Relaxed structures: CoNi4Si10

The amount of Cu in CoNi4Si10 was varied, by putting it in place of one Ni atom (site 1 of 2) in cells of 30 and 15 atoms. In each cell the atoms and the lattice relaxed.

CoNi4Si10 (Immm), relaxed in r2SCAN:
{"group": "Immm", "cell": {"a": 3.788, "b": 5.347, "c": 18.946}, "sites": [["Co", "2a", 0, 0, 0], ["Ni", "4i", 0, 0, 0.2005], ["Ni", "4i", 0, 0, 0.3993], ["Si", "4h", 0, 0.2526, 0.5], ["Si", "8l", 0, 0.248, 0.0986], ["Si", "8l", 0, 0.2507, 0.3005]]}

Cu substituting for Ni (site 1 of 2) in CoNi4Si10 (Immm), 12.5% Cu, relaxed in PBE:
30
Lattice="3.8455 5.4492 0 3.8427 -5.4472 0 -1.9213 2.7236 -9.6037" pbc="T T T"
Co 1.921 -2.724 -9.599
Si 0.001 1.406 -9.562
Si 3.845 1.375 -9.592
Co 1.923 2.725 -9.598
Si 3.845 4.043 -9.562
Si 0.001 4.074 -9.592
Si 1.926 -1.37 -7.707
Ni 0 0 -7.675
Ni 3.844 0.001 -7.674
Si 1.926 1.371 -7.706
Si 1.919 4.079 -7.706
Si 1.919 6.819 -7.707
Ni 1.921 -2.724 -5.763
Si 3.847 -1.367 -5.779
Si 0.004 1.368 -5.779
Si 3.841 1.369 -5.779
Ni 1.923 2.725 -5.764
Si 3.841 4.081 -5.779
Si 1.922 -1.334 -3.87
Ni 0 0 -3.852
Ni 3.844 0.001 -3.852
Si 5.766 1.336 -3.87
Si 1.922 1.365 -3.844
Si 1.923 4.085 -3.844
Si 3.879 -4.116 -1.891
Cu 1.921 -2.724 -1.922
Si 3.88 -1.33 -1.891
Si 3.809 1.332 -1.891
Ni 1.923 2.725 -1.926
Si 3.809 4.117 -1.891

Cu substituting for Ni (site 1 of 2) in CoNi4Si10 (Immm), 12.5% Cu, relaxed in r2SCAN:
30
Lattice="3.8039 5.3811 0 3.8061 -5.3826 0 -1.903 2.6913 -9.5023" pbc="T T T"
Co 1.903 -2.691 -9.499
Si -0.001 1.387 -9.462
Si 3.804 1.356 -9.491
Co 1.902 2.691 -9.499
Si 0 4.025 -9.491
Si 3.805 3.994 -9.462
Si 1.906 -1.353 -7.625
Ni 0 0 -7.592
Ni 3.805 -0.001 -7.591
Si 1.907 1.353 -7.625
Si 1.897 4.028 -7.625
Si 1.898 6.734 -7.625
Ni 1.903 -2.691 -5.7
Si 3.81 -1.352 -5.717
Si 0.002 1.352 -5.717
Si 3.8 1.351 -5.717
Ni 1.902 2.691 -5.702
Si 3.802 4.029 -5.717
Si 1.901 -1.319 -3.827
Ni 0 0 -3.811
Ni 3.805 -0.001 -3.811
Si 1.903 1.347 -3.803
Si 5.708 1.317 -3.827
Si 1.901 4.034 -3.803
Si 3.839 -4.065 -1.872
Cu 1.903 -2.691 -1.904
Si 3.841 -1.318 -1.872
Si 3.769 1.317 -1.872
Ni 1.902 2.691 -1.908
Si 3.771 4.063 -1.872

Cu substituting for Ni (site 1 of 2) in CoNi4Si10 (Immm), 25% Cu, relaxed in PBE:
15
Lattice="-3.8539 0 0 0 5.4922 0 1.927 2.7461 -9.6199" pbc="T T T"
Co -1.927 2.746 -9.599
Si 0 4.077 -9.568
Si 0 6.908 -9.568
Si -1.927 4.116 -7.712
Ni 0 5.492 -7.687
Si -1.927 6.869 -7.712
Ni -1.927 2.746 -5.787
Si 0 4.109 -5.795
Si 0 6.875 -5.795
Si -1.927 1.351 -3.889
Si -1.927 4.141 -3.889
Ni 0 5.492 -3.87
Si 0 1.321 -1.894
Cu -1.927 2.746 -1.921
Si 0 4.172 -1.894

Cu substituting for Ni (site 1 of 2) in CoNi4Si10 (Immm), 25% Cu, relaxed in r2SCAN:
15
Lattice="-3.8167 0 0 0 5.4256 0 1.9083 2.7128 -9.5095" pbc="T T T"
Co -1.908 2.713 -9.495
Si 0 4.028 -9.46
Si 0 6.823 -9.46
Si -1.908 4.068 -7.624
Ni 0 5.426 -7.596
Si -1.908 6.783 -7.624
Ni -1.908 2.713 -5.716
Si 0 4.058 -5.728
Si 0 6.793 -5.728
Si -1.908 1.334 -3.842
Si -1.908 4.091 -3.842
Ni 0 5.426 -3.822
Si 0 1.311 -1.873
Cu -1.908 2.713 -1.902
Si 0 4.115 -1.873
